Relaxed structures: MnNi2Al4

In MnNi2Al4, every Ni atom was replaced by Fe, Co or Pd. Each began in the structure of MnNi2Al4, and the atoms and the lattice relaxed within its symmetry.

MnFe2Al4 (R-3m), spin-polarized, relaxed in r2SCAN (our DFT code):
{"group": "R-3m", "cell": {"a": 4.18, "c": 18.917}, "sites": [["Al", "6c", 0, 0, 0.1345], ["Al", "6c", 0, 0, 0.3969], ["Fe", "6c", 0, 0, 0.2673], ["Mn", "3a", 0, 0, 0]]}

MnPd2Al4 (R-3m), spin-polarized, relaxed in r2SCAN (our DFT code) (doubtful):
{"group": "R-3m", "cell": {"a": 4.269, "c": 20.435}, "sites": [["Al", "6c", 0, 0, 0.1298], ["Al", "6c", 0, 0, 0.3852], ["Mn", "3a", 0, 0, 0], ["Pd", "6c", 0, 0, 0.2537]]}

MnPd2Al4 (R-3m), held on the lattice of MnNi2Al4, spin-polarized, relaxed in PBEsol (VASP):
{"group": "R-3m", "cell": {"a": 4.042, "c": 19.509}, "sites": [["Al", "6c", 0, 0, 0.1278], ["Al", "6c", 0, 0, 0.3807], ["Mn", "3a", 0, 0, 0], ["Pd", "6c", 0, 0, 0.2522]]}

MnPd2Al4 (R-3m), held on the lattice of MnNi2Al4, spin-polarized, relaxed in r2SCAN (our DFT code) (doubtful):
{"group": "R-3m", "cell": {"a": 4.091, "c": 19.579}, "sites": [["Al", "6c", 0, 0, 0.1294], ["Al", "6c", 0, 0, 0.3852], ["Mn", "3a", 0, 0, 0], ["Pd", "6c", 0, 0, 0.2536]]}
